Relaxed structures: TiHf2TaSe8

In TiHf2TaSe8, one Se atom in 16 (site 2 of 4) was replaced by Cl, Sb or Te. All runs used one cell of 24 atoms, in which the atoms and the lattice relaxed.

Cl substituting for Se (site 2 of 4) in TiHf2TaSe8 (P2/m), 1 in 16, relaxed in r2SCAN+D3(BJ) (doubtful: a reported test of magnetic order or of stability may not show what is said of it):
24
Lattice="0 -7.2949 0 6.3248 3.6475 -0.0437 -0.0836 -3.6475 12.3563" pbc="T T T"
Ti 6.301 -3.647 -0.016
Cl 2.139 0 1.326
Se 5.272 -1.839 1.461
Se 5.272 1.839 1.461
Se 2.013 -3.647 1.655
Se 1.006 -5.475 4.58
Se 4.168 -3.647 4.555
Se 1.006 -1.82 4.58
Se 4.167 0 4.552
Hf -0.038 -7.295 6.187
Hf 3.124 -5.47 6.164
Hf -0.039 -3.647 6.183
Hf 3.124 -1.825 6.164
Se 5.243 -5.468 7.746
Se 5.243 -1.827 7.746
Se 2.082 -7.295 7.773
Se 2.079 -3.647 7.771
Se 4.283 -7.295 10.649
Se 0.989 -9.105 10.882
Se 0.989 -5.485 10.882
Se 4.073 -3.647 10.91
Ti 6.111 -3.647 12.242
Ta 3.103 -8.773 12.328
Ta 3.103 -5.817 12.328

Cl substituting for Se (site 2 of 4) in TiHf2TaSe8 (P2/m), 1 in 16, relaxed in rVV10 (doubtful: a reported test of magnetic order or of stability may not show what is said of it):
24
Lattice="0 -7.3924 0 6.3943 3.6962 -0.0446 -0.0863 -3.6962 12.3805" pbc="T T T"
Ti 6.368 -3.696 0.003
Cl 2.156 0 1.354
Se 5.328 -1.856 1.494
Se 5.328 1.856 1.494
Se 2.037 -3.696 1.687
Se 4.211 -3.696 4.533
Se 4.21 0 4.529
Se 1.014 -5.549 4.56
Se 1.014 -1.843 4.56
Hf -0.04 -7.392 6.196
Hf 3.156 -5.543 6.174
Hf -0.042 -3.696 6.193
Hf 3.156 -1.849 6.174
Se 2.104 -7.392 7.815
Se 5.301 -5.54 7.786
Se 2.101 -3.696 7.811
Se 5.301 -1.852 7.786
Se 4.326 -7.392 10.642
Se 1 -9.233 10.879
Se 1 -5.552 10.879
Se 4.122 -3.696 10.902
Ti 6.18 -3.696 12.256
Ta 3.138 -8.892 12.354
Ta 3.138 -5.893 12.354

Sb substituting for Se (site 2 of 4) in TiHf2TaSe8 (P2/m), 1 in 16, relaxed in r2SCAN+D3(BJ):
24
Lattice="0 -7.277 0 6.3141 3.6385 -0.0074 -0.0141 -3.6385 12.4361" pbc="T T T"
Se 2.088 -3.638 1.504
Se 5.286 -1.819 1.472
Se 5.286 1.819 1.472
Sb 2.109 0 1.792
Se 1.039 -5.457 4.631
Se 4.197 -3.638 4.619
Se 1.039 -1.82 4.631
Se 4.196 0 4.623
Hf 3.145 -5.457 6.232
Hf 6.301 -3.638 6.226
Hf 3.145 -1.82 6.232
Hf 6.302 0 6.228
Se 2.092 -7.277 7.831
Se 5.25 -5.457 7.832
Se 2.093 -3.638 7.837
Se 5.25 -1.82 7.832
Se 4.21 -7.277 10.846
Se 1.039 -9.089 10.891
Se 1.039 -5.465 10.891
Se 4.208 -3.638 10.854
Ti 0.012 -7.277 12.416
Ti 6.26 -7.277 12.358
Ta 3.149 -5.446 12.38
Ta 3.149 -1.831 12.38

Sb substituting for Se (site 2 of 4) in TiHf2TaSe8 (P2/m), 1 in 16, relaxed in rVV10:
24
Lattice="0 -7.3672 0 6.3916 3.6836 -0.0083 -0.016 -3.6836 12.4927" pbc="T T T"
Se 2.113 -3.684 1.534
Se 5.353 -1.845 1.499
Se 5.353 1.845 1.499
Sb 2.135 0 1.826
Se 1.049 -5.523 4.63
Se 4.246 -3.684 4.616
Se 1.049 -1.844 4.63
Se 4.246 0 4.622
Hf 3.183 -5.524 6.263
Hf 6.376 -3.684 6.256
Hf 3.183 -1.844 6.263
Hf 6.378 0 6.26
Se 2.116 -7.367 7.892
Se 5.314 -5.525 7.894
Se 2.117 -3.684 7.901
Se 5.314 -1.843 7.894
Se 1.047 -9.201 10.916
Se 4.263 -7.367 10.866
Se 1.047 -5.534 10.916
Se 4.261 -3.684 10.874
Ti 6.327 -7.367 12.405
Ta 3.187 -5.509 12.43
Ta 3.187 -1.858 12.43
Ti 0.02 -7.367 12.474

Te substituting for Se (site 2 of 4) in TiHf2TaSe8 (P2/m), 1 in 16, relaxed in r2SCAN+D3(BJ):
24
Lattice="0 -7.3032 0 6.327 3.6516 -0.003 -0.0058 -3.6516 12.4624" pbc="T T T"
Se 2.095 -3.652 1.493
Se 5.283 -1.821 1.46
Se 5.283 1.821 1.46
Te 2.094 0 1.728
Se 4.214 -3.652 4.648
Se 1.046 -5.468 4.665
Se 1.046 -1.835 4.665
Se 4.223 0 4.662
Hf 3.16 -5.477 6.256
Hf -0.003 -3.652 6.279
Hf 6.323 -3.652 6.252
Hf 3.16 -1.827 6.256
Se 2.105 -7.303 7.852
Se 5.267 -5.471 7.86
Se 2.111 -3.652 7.862
Se 5.267 -1.832 7.86
Se 4.226 -7.303 10.841
Se 1.052 -9.134 10.92
Se 1.052 -5.472 10.92
Se 4.211 -3.652 10.89
Ta 3.179 -9.085 12.403
Ti 6.279 -7.303 12.399
Ta 3.179 -5.521 12.403
Ti 6.32 -3.652 12.4

Te substituting for Se (site 2 of 4) in TiHf2TaSe8 (P2/m), 1 in 16, relaxed in rVV10:
24
Lattice="0 -7.3941 0 6.405 3.697 -0.0027 -0.0051 -3.697 12.496" pbc="T T T"
Se 2.121 -3.697 1.528
Se 5.351 -1.843 1.491
Se 5.351 1.843 1.491
Te 2.118 0 1.759
Se 4.267 -3.697 4.631
Se 4.278 0 4.648
Se 1.058 -5.534 4.651
Se 1.058 -1.86 4.651
Hf 3.2 -5.545 6.27
Hf -0.003 -3.697 6.301
Hf 6.401 -3.697 6.266
Hf 3.2 -1.849 6.27
Se 2.131 -7.394 7.898
Se 5.332 -5.538 7.908
Se 2.139 -3.697 7.911
Se 5.332 -1.856 7.908
Se 4.282 -7.394 10.843
Se 1.064 -9.249 10.925
Se 1.064 -5.539 10.925
Se 4.267 -3.697 10.893
Ta 3.217 -9.196 12.436
Ti 6.352 -7.394 12.434
Ta 3.217 -5.592 12.436
Ti 6.396 -3.697 12.435
